Crystal record: HfZrMo4O16 (C2/m)

HfZrMo4O16 was modelled from ZrMo2O8 (C2/m) by replacing 50% of the Zr by Hf in an ordered pattern.

How was it computed?
The geometry is from r2SCAN+D3(BJ) (VASP, 520 eV cutoff) under symmetry constraints. Single-point runs followed with the hybrid HSE06+D3(BJ) (VASP). Values from rev-vdW-DF2 (VASP) follow a separate relaxation.

Computing times, on virtual CPUs of a shared Intel Xeon server
Method | k-points | One run
r2SCAN+D3(BJ) (VASP) | 4×4×4 | not given
r2SCAN+D3(BJ) (GPAW) | 4×4×4 | 30 min on 8 CPUs
rev-vdW-DF2 (VASP) | 4×4×4 | not given
r2SCANh (VASP) | 2×2×2 | not given
HSE06+D3(BJ) (VASP) | 2×2×2 | not given
One run is the wall time to compute the 22-atom cell from scratch, at fixed geometry with those k-points, plus any analysis of its bands, orbitals and charges, which differs between methods.

Where are the atoms?
Monoclinic, C2/m (No. 12), with a = 14.076 Å, b = 5.997 Å, c = 9.738 Å, β = 129.3°
O 4i (0.8632, 0, 0.022), 4i (0.3621, 0, 0.525), 4i (0.6869, 0, 0.069), 4i (0.1880, 0, 0.575), 8j (0.0874, 0.244, 0.191), 8j (0.4118, 0.245, 0.306)
Hf 2a (0, 0, 0)
Zr 2d (0, 1/2, 1/2)
Mo 4i (0.1571, 0, 0.814), 4i (0.6562, 0, 0.310)

What does the calculation predict?
Band gap (eV): r2SCAN+D3(BJ) gives 3.37, HSE06+D3(BJ) gives 4.37, rev-vdW-DF2 gives 2.98
Formation energy (eV/atom): r2SCAN+D3(BJ) gives −2.595, rev-vdW-DF2 gives −2.542
Volume per atom (Å³): r2SCAN+D3(BJ) gives 14.45, rev-vdW-DF2 gives 14.96
Harmonic-mean electron mass (m_e): r2SCAN+D3(BJ) gives 1.036, rev-vdW-DF2 gives 1.031
Harmonic-mean hole mass (m_e): r2SCAN+D3(BJ) gives 2.20, rev-vdW-DF2 gives 2.35

In r2SCAN+D3(BJ) the gap is indirect; the valence edge is mainly O p; the conduction edge is mainly Mo d.

What is known of its stability?
At 0 K, the machine-learned potential PET-MAD-S 1.6+D3(BJ) finds no imaginary vibration in a supercell of 44 atoms.